Relaxed structures: Ga5Al3N8

A uniaxial stress strained Ga5Al3N8 along [1-100]. Positive strain is tensile. The atoms and the rest of the lattice relaxed, so that the only stress is the imposed one.

Ga5Al3N8 (P3m1), -1% uniaxial strain along [1-100], relaxed in PBEsol (VASP):
{"group": "Cm", "cell": {"a": 5.41, "b": 3.166, "c": 20.497, "beta": 90.0}, "sites": [["Al", "2a", 0.1671, 0.5, 0.876], ["Al", "2a", 0.333, 0, 0.5001], ["Al", "2a", 0.3331, 0, 0.9973], ["Ga", "2a", 0.167, 0.5, 0.6249], ["Ga", "2a", 0.1671, 0.5, 0.122], ["Ga", "2a", 0.1672, 0.5, 0.3763], ["Ga", "2a", 0.3328, 0, 0.7521], ["Ga", "2a", 0.3329, 0, 0.249], ["N", "2a", 0.1679, 0.5, 0.7202], ["N", "2a", 0.1679, 0.5, 0.4719], ["N", "2a", 0.1681, 0.5, 0.2173], ["N", "2a", 0.1681, 0.5, 0.9685], ["N", "2a", 0.3318, 0, 0.5927], ["N", "2a", 0.3319, 0, 0.0898], ["N", "2a", 0.332, 0, 0.3444], ["N", "2a", 0.3321, 0, 0.8477]]}

Ga5Al3N8 (P3m1), -0.5% uniaxial strain along [1-100], relaxed in PBEsol (VASP):
{"group": "Cm", "cell": {"a": 5.438, "b": 3.16, "c": 20.48, "beta": 90.0}, "sites": [["Al", "2a", 0.1669, 0.5, 0.876], ["Al", "2a", 0.3331, 0, 0.5001], ["Al", "2a", 0.3332, 0, 0.9972], ["Ga", "2a", 0.1668, 0.5, 0.6248], ["Ga", "2a", 0.1669, 0.5, 0.1219], ["Ga", "2a", 0.1669, 0.5, 0.3762], ["Ga", "2a", 0.3331, 0, 0.752], ["Ga", "2a", 0.3331, 0, 0.249], ["N", "2a", 0.1673, 0.5, 0.4719], ["N", "2a", 0.1673, 0.5, 0.7203], ["N", "2a", 0.1674, 0.5, 0.2174], ["N", "2a", 0.1674, 0.5, 0.9686], ["N", "2a", 0.3326, 0, 0.5927], ["N", "2a", 0.3326, 0, 0.0898], ["N", "2a", 0.3327, 0, 0.3444], ["N", "2a", 0.3327, 0, 0.8477]]}

Ga5Al3N8 (P3m1), +0.5% uniaxial strain along [1-100], relaxed in PBEsol (VASP):
{"group": "Cm", "cell": {"a": 5.492, "b": 3.15, "c": 20.445, "beta": 90.0}, "sites": [["Al", "2a", 0.1665, 0.5, 0.5], ["Al", "2a", 0.1666, 0.5, 0.9971], ["Al", "2a", 0.3335, 0, 0.8759], ["Ga", "2a", 0.1664, 0.5, 0.7519], ["Ga", "2a", 0.1665, 0.5, 0.2488], ["Ga", "2a", 0.3335, 0, 0.6247], ["Ga", "2a", 0.3335, 0, 0.1218], ["Ga", "2a", 0.3336, 0, 0.3761], ["N", "2a", 0.1659, 0.5, 0.5928], ["N", "2a", 0.166, 0.5, 0.0899], ["N", "2a", 0.166, 0.5, 0.3445], ["N", "2a", 0.1661, 0.5, 0.8478], ["N", "2a", 0.3339, 0, 0.7204], ["N", "2a", 0.3339, 0, 0.472], ["N", "2a", 0.334, 0, 0.9687], ["N", "2a", 0.334, 0, 0.2175]]}

Ga5Al3N8 (P3m1), +1% uniaxial strain along [1-100], relaxed in PBEsol (VASP):
{"group": "Cm", "cell": {"a": 5.52, "b": 3.146, "c": 20.426, "beta": 90.0}, "sites": [["Al", "2a", 0.1663, 0.5, 0.4999], ["Al", "2a", 0.1665, 0.5, 0.997], ["Al", "2a", 0.3337, 0, 0.8758], ["Ga", "2a", 0.1662, 0.5, 0.7518], ["Ga", "2a", 0.1663, 0.5, 0.2488], ["Ga", "2a", 0.3336, 0, 0.6247], ["Ga", "2a", 0.3337, 0, 0.1217], ["Ga", "2a", 0.3338, 0, 0.376], ["N", "2a", 0.1653, 0.5, 0.5929], ["N", "2a", 0.1654, 0.5, 0.09], ["N", "2a", 0.1654, 0.5, 0.3446], ["N", "2a", 0.1655, 0.5, 0.8479], ["N", "2a", 0.3345, 0, 0.4721], ["N", "2a", 0.3345, 0, 0.7204], ["N", "2a", 0.3346, 0, 0.9687], ["N", "2a", 0.3346, 0, 0.2175]]}

Ga5Al3N8 (P3m1), +1% uniaxial strain along [1-100], other dimensions held, relaxed in PBEsol (VASP):
{"group": "Cm", "cell": {"a": 5.52, "b": 3.155, "c": 20.463, "beta": 90.0}, "sites": [["Al", "2a", 0.1664, 0.5, 0.5001], ["Al", "2a", 0.1665, 0.5, 0.0029], ["Al", "2a", 0.3336, 0, 0.1242], ["Ga", "2a", 0.1663, 0.5, 0.2482], ["Ga", "2a", 0.1664, 0.5, 0.7512], ["Ga", "2a", 0.3335, 0, 0.3753], ["Ga", "2a", 0.3336, 0, 0.8783], ["Ga", "2a", 0.3337, 0, 0.624], ["N", "2a", 0.1656, 0.5, 0.4071], ["N", "2a", 0.1657, 0.5, 0.91], ["N", "2a", 0.1657, 0.5, 0.6554], ["N", "2a", 0.1658, 0.5, 0.1521], ["N", "2a", 0.3342, 0, 0.2796], ["N", "2a", 0.3343, 0, 0.5279], ["N", "2a", 0.3343, 0, 0.0313], ["N", "2a", 0.3343, 0, 0.7825]]}
